Relaxed structures: HfPt2SSe5

In HfPt2SSe5, one Se atom in 20 (site 5 of 5) was replaced by P or Te. All runs used one cell of 36 atoms, in which the atoms and the lattice relaxed.

HfPt2SSe5 (P3m1), relaxed in rVV10:
{"group": "P3m1", "cell": {"a": 3.769, "c": 16.714}, "sites": [["Hf", "1b", "1/3", "2/3", 0.9953], ["Pt", "1b", "1/3", "2/3", 0.3449], ["Pt", "1b", "1/3", "2/3", 0.662], ["S", "1c", "2/3", "1/3", 0.7338], ["Se", "1a", 0, 0, 0.2642], ["Se", "1a", 0, 0, 0.5833], ["Se", "1a", 0, 0, 0.9], ["Se", "1c", "2/3", "1/3", 0.0916], ["Se", "1c", "2/3", "1/3", 0.425]]}

HfPt2SSe5 (P3m1), relaxed in HSE06+D3(BJ):
{"group": "P3m1", "cell": {"a": 3.665, "c": 15.972}, "sites": [["Hf", "1b", "1/3", "2/3", 0.0045], ["Pt", "1b", "1/3", "2/3", 0.3416], ["Pt", "1b", "1/3", "2/3", 0.6517], ["S", "1c", "2/3", "1/3", 0.2689], ["Se", "1a", 0, 0, 0.1034], ["Se", "1a", 0, 0, 0.4209], ["Se", "1a", 0, 0, 0.7333], ["Se", "1c", "2/3", "1/3", 0.5711], ["Se", "1c", "2/3", "1/3", 0.9048]]}

P substituting for Se (site 5 of 5) in HfPt2SSe5 (P3m1), 1 in 20, relaxed in r2SCAN+D3(BJ):
{"group": "P3m1", "cell": {"a": 7.4, "c": 16.347}, "sites": [["Hf", "1c", "2/3", "1/3", 0.005], ["Hf", "3d", 0.1625, 0.325, 0.0067], ["P", "1a", 0, 0, 0.0945], ["Pt", "1c", "2/3", "1/3", 0.3357], ["Pt", "1c", "2/3", "1/3", 0.6571], ["Pt", "3d", 0.1666, 0.3332, 0.3362], ["Pt", "3d", 0.1667, 0.3334, 0.6569], ["S", "1b", "1/3", "2/3", 0.2648], ["S", "3d", 0.3317, 0.1659, 0.264], ["Se", "1a", 0, 0, 0.4147], ["Se", "1a", 0, 0, 0.7371], ["Se", "1b", "1/3", "2/3", 0.5771], ["Se", "1b", "1/3", "2/3", 0.9101], ["Se", "3d", 0.0003, 0.5002, 0.7374], ["Se", "3d", 0.3335, 0.1668, 0.5772], ["Se", "3d", 0.3353, 0.1676, 0.9074], ["Se", "3d", 0.5002, 0.0005, 0.4145], ["Se", "3d", 0.5007, 0.0015, 0.1009]]}

P substituting for Se (site 5 of 5) in HfPt2SSe5 (P3m1), 1 in 20, relaxed in rVV10:
{"group": "P3m1", "cell": {"a": 7.547, "c": 16.364}, "sites": [["Hf", "1c", "2/3", "1/3", 0.005], ["Hf", "3d", 0.1619, 0.3238, 0.0067], ["P", "1a", 0, 0, 0.0944], ["Pt", "1c", "2/3", "1/3", 0.3359], ["Pt", "1c", "2/3", "1/3", 0.6572], ["Pt", "3d", 0.1666, 0.3332, 0.3364], ["Pt", "3d", 0.1667, 0.3334, 0.657], ["S", "1b", "1/3", "2/3", 0.2636], ["S", "3d", 0.3317, 0.1658, 0.2628], ["Se", "1a", 0, 0, 0.4167], ["Se", "1a", 0, 0, 0.7389], ["Se", "1b", "1/3", "2/3", 0.5753], ["Se", "1b", "1/3", "2/3", 0.9089], ["Se", "3d", 0.0004, 0.5002, 0.7393], ["Se", "3d", 0.3335, 0.1668, 0.5753], ["Se", "3d", 0.3357, 0.1678, 0.9059], ["Se", "3d", 0.5002, 0.0005, 0.4165], ["Se", "3d", 0.5006, 0.0012, 0.1015]]}

Te substituting for Se (site 5 of 5) in HfPt2SSe5 (P3m1), 1 in 20, relaxed in r2SCAN+D3(BJ):
{"group": "P3m1", "cell": {"a": 7.408, "c": 16.905}, "sites": [["Hf", "1c", "2/3", "1/3", 0.0021], ["Hf", "3d", 0.1684, 0.3369, 0.001], ["Pt", "1c", "2/3", "1/3", 0.3413], ["Pt", "1c", "2/3", "1/3", 0.6548], ["Pt", "3d", 0.1667, 0.3333, 0.6549], ["Pt", "3d", 0.1668, 0.3336, 0.3396], ["S", "1b", "1/3", "2/3", 0.2699], ["S", "3d", 0.3361, 0.1681, 0.2708], ["Se", "1a", 0, 0, 0.4154], ["Se", "1a", 0, 0, 0.7327], ["Se", "1b", "1/3", "2/3", 0.5778], ["Se", "1b", "1/3", "2/3", 0.9072], ["Se", "3d", 0, 0.5, 0.7326], ["Se", "3d", 0.0017, 0.5009, 0.416], ["Se", "3d", 0.332, 0.166, 0.9085], ["Se", "3d", 0.3334, 0.1667, 0.5777], ["Se", "3d", 0.5003, 0.0006, 0.0947], ["Te", "1a", 0, 0, 0.1116]]}

Te substituting for Se (site 5 of 5) in HfPt2SSe5 (P3m1), 1 in 20, relaxed in rVV10:
{"group": "P3m1", "cell": {"a": 7.56, "c": 16.736}, "sites": [["Hf", "1c", "2/3", "1/3", 0.0023], ["Hf", "3d", 0.1687, 0.3373, 0.0009], ["Pt", "1c", "2/3", "1/3", 0.342], ["Pt", "1c", "2/3", "1/3", 0.6541], ["Pt", "3d", 0.1666, 0.3333, 0.6541], ["Pt", "3d", 0.1669, 0.3337, 0.3402], ["S", "1b", "1/3", "2/3", 0.2683], ["S", "3d", 0.3363, 0.1681, 0.2693], ["Se", "1a", 0, 0, 0.4185], ["Se", "1a", 0, 0, 0.7345], ["Se", "1b", "1/3", "2/3", 0.5745], ["Se", "1b", "1/3", "2/3", 0.9047], ["Se", "3d", 0.0018, 0.5009, 0.4192], ["Se", "3d", 0.3321, 0.166, 0.9064], ["Se", "3d", 0.3334, 0.1667, 0.5744], ["Se", "3d", 0.5, 0, 0.7345], ["Se", "3d", 0.5002, 0.0005, 0.0967], ["Te", "1a", 0, 0, 0.1137]]}

Te substituting for Se (site 5 of 5) in HfPt2SSe5 (P3m1), 1 in 20, relaxed in HSE06+D3(BJ):
{"group": "P3m1", "cell": {"a": 7.349, "c": 15.773}, "sites": [["Hf", "1c", "2/3", "1/3", 0.0018], ["Hf", "3d", 0.1688, 0.3376, 0.0008], ["Pt", "1c", "2/3", "1/3", 0.3453], ["Pt", "1c", "2/3", "1/3", 0.6511], ["Pt", "3d", 0.1666, 0.3332, 0.6514], ["Pt", "3d", 0.1669, 0.3337, 0.3432], ["S", "1b", "1/3", "2/3", 0.2696], ["S", "3d", 0.3368, 0.1684, 0.2706], ["Se", "1a", 0, 0, 0.4231], ["Se", "1a", 0, 0, 0.7337], ["Se", "1b", "1/3", "2/3", 0.5704], ["Se", "1b", "1/3", "2/3", 0.8984], ["Se", "3d", 0.0019, 0.5009, 0.4239], ["Se", "3d", 0.3327, 0.1664, 0.9013], ["Se", "3d", 0.3332, 0.1666, 0.5701], ["Se", "3d", 0.5002, 0.0003, 0.7336], ["Se", "3d", 0.5005, 0.0011, 0.1012], ["Te", "1a", 0, 0, 0.1189]]}
